Relaxed structures: InSb4Te7

One point defect at a time was put into InSb4Te7: In-on-Sb antisite (site 1 of 2); Te vacancy (site 4 of 4); B interstitial. The perfect cell has 36 atoms. Its lattice was held, and the atoms relaxed.

A neutral In-on-Sb antisite (site 1 of 2) in InSb4Te7 (P-3m1), 36-atom cell, relaxed in r2SCAN+D3(BJ) (VASP):
{"group": "P31m", "cell": {"a": 7.426, "c": 24.074}, "sites": [["In", "1a", 0, 0, 0.8458], ["In", "3c", 0, 0.6616, 0.999], ["Sb", "1a", 0, 0, 0.5815], ["Sb", "2b", "1/3", "2/3", 0.5815], ["Sb", "2b", "1/3", "2/3", 0.8417], ["Sb", "3c", 0, 0.3311, 0.157], ["Sb", "3c", 0, 0.3332, 0.4179], ["Te", "1a", 0, 0, 0.0741], ["Te", "1a", 0, 0, 0.3475], ["Te", "2b", "1/3", "2/3", 0.0749], ["Te", "2b", "1/3", "2/3", 0.3471], ["Te", "3c", 0, 0.3271, 0.9259], ["Te", "3c", 0, 0.3328, 0.6519], ["Te", "3c", 0, 0.6667, 0.2274], ["Te", "3c", 0, 0.6667, 0.4995], ["Te", "3c", 0, 0.6691, 0.775]]}

A neutral In-on-Sb antisite (site 1 of 2) in InSb4Te7 (P-3m1), 36-atom cell, relaxed in rev-vdW-DF2 (VASP):
{"group": "P31m", "cell": {"a": 7.493, "c": 23.778}, "sites": [["In", "1a", 0, 0, 0.8415], ["In", "3c", 0, 0.6613, 0.9987], ["Sb", "1a", 0, 0, 0.5834], ["Sb", "2b", "1/3", "2/3", 0.5835], ["Sb", "2b", "1/3", "2/3", 0.8386], ["Sb", "3c", 0, 0.3312, 0.1601], ["Sb", "3c", 0, 0.3331, 0.4168], ["Te", "1a", 0, 0, 0.0756], ["Te", "1a", 0, 0, 0.3446], ["Te", "2b", "1/3", "2/3", 0.0768], ["Te", "2b", "1/3", "2/3", 0.3441], ["Te", "3c", 0, 0.3278, 0.9235], ["Te", "3c", 0, 0.3326, 0.6557], ["Te", "3c", 0, 0.6661, 0.2321], ["Te", "3c", 0, 0.6667, 0.4999], ["Te", "3c", 0, 0.669, 0.7696]]}

A neutral Te vacancy (site 4 of 4) in InSb4Te7 (P-3m1), 36-atom cell, relaxed in r2SCAN+D3(BJ) (VASP):
{"group": "P31m", "cell": {"a": 7.426, "c": 24.074}, "sites": [["In", "3c", 0, 0.7119, 0.0037], ["Sb", "1a", 0, 0, 0.5825], ["Sb", "1a", 0, 0, 0.8406], ["Sb", "2b", "1/3", "2/3", 0.5817], ["Sb", "2b", "1/3", "2/3", 0.8444], ["Sb", "3c", 0, 0.3344, 0.418], ["Sb", "3c", 0, 0.3379, 0.1537], ["Te", "1a", 0, 0, 0.3464], ["Te", "2b", "1/3", "2/3", 0.0777], ["Te", "2b", "1/3", "2/3", 0.3478], ["Te", "3c", 0, 0.3339, 0.6524], ["Te", "3c", 0, 0.3576, 0.9252], ["Te", "3c", 0, 0.6435, 0.2248], ["Te", "3c", 0, 0.6666, 0.4996], ["Te", "3c", 0, 0.6728, 0.7725]]}

A neutral Te vacancy (site 4 of 4) in InSb4Te7 (P-3m1), 36-atom cell, relaxed in rev-vdW-DF2 (VASP):
{"group": "P31m", "cell": {"a": 7.493, "c": 23.778}, "sites": [["In", "3c", 0, 0.7175, 0.0053], ["Sb", "1a", 0, 0, 0.5838], ["Sb", "1a", 0, 0, 0.8402], ["Sb", "2b", "1/3", "2/3", 0.583], ["Sb", "2b", "1/3", "2/3", 0.8406], ["Sb", "3c", 0, 0.3346, 0.4162], ["Sb", "3c", 0, 0.3394, 0.1572], ["Te", "1a", 0, 0, 0.3425], ["Te", "2b", "1/3", "2/3", 0.0793], ["Te", "2b", "1/3", "2/3", 0.344], ["Te", "3c", 0, 0.3342, 0.6555], ["Te", "3c", 0, 0.3585, 0.9229], ["Te", "3c", 0, 0.6482, 0.23], ["Te", "3c", 0, 0.667, 0.4991], ["Te", "3c", 0, 0.6744, 0.7679]]}

A neutral B interstitial in InSb4Te7 (P-3m1), 36-atom cell, relaxed in r2SCAN+D3(BJ) (VASP):
{"group": "P31m", "cell": {"a": 7.426, "c": 24.074}, "sites": [["B", "1a", 0, 0, 0.2609], ["In", "3c", 0, 0.6625, 0.9955], ["Sb", "1a", 0, 0, 0.5882], ["Sb", "1a", 0, 0, 0.839], ["Sb", "2b", "1/3", "2/3", 0.5824], ["Sb", "2b", "1/3", "2/3", 0.8387], ["Sb", "3c", 0, 0.3303, 0.1527], ["Sb", "3c", 0, 0.3529, 0.4216], ["Te", "1a", 0, 0, 0.0784], ["Te", "1a", 0, 0, 0.3553], ["Te", "2b", "1/3", "2/3", 0.079], ["Te", "2b", "1/3", "2/3", 0.3487], ["Te", "3c", 0, 0.3305, 0.9205], ["Te", "3c", 0, 0.3346, 0.6543], ["Te", "3c", 0, 0.6643, 0.7691], ["Te", "3c", 0, 0.6691, 0.5015], ["Te", "3c", 0, 0.7037, 0.2332]]}

A neutral B interstitial in InSb4Te7 (P-3m1), 36-atom cell, relaxed in rev-vdW-DF2 (VASP):
{"group": "P31m", "cell": {"a": 7.493, "c": 23.778}, "sites": [["B", "1a", 0, 0, 0.2627], ["In", "3c", 0, 0.6626, 0.9938], ["Sb", "1a", 0, 0, 0.5906], ["Sb", "1a", 0, 0, 0.8349], ["Sb", "2b", "1/3", "2/3", 0.5847], ["Sb", "2b", "1/3", "2/3", 0.8351], ["Sb", "3c", 0, 0.331, 0.1542], ["Sb", "3c", 0, 0.3563, 0.4222], ["Te", "1a", 0, 0, 0.0798], ["Te", "1a", 0, 0, 0.3581], ["Te", "2b", "1/3", "2/3", 0.0802], ["Te", "2b", "1/3", "2/3", 0.3468], ["Te", "3c", 0, 0.3307, 0.9172], ["Te", "3c", 0, 0.3358, 0.658], ["Te", "3c", 0, 0.6652, 0.7638], ["Te", "3c", 0, 0.6723, 0.5028], ["Te", "3c", 0, 0.7027, 0.2362]]}
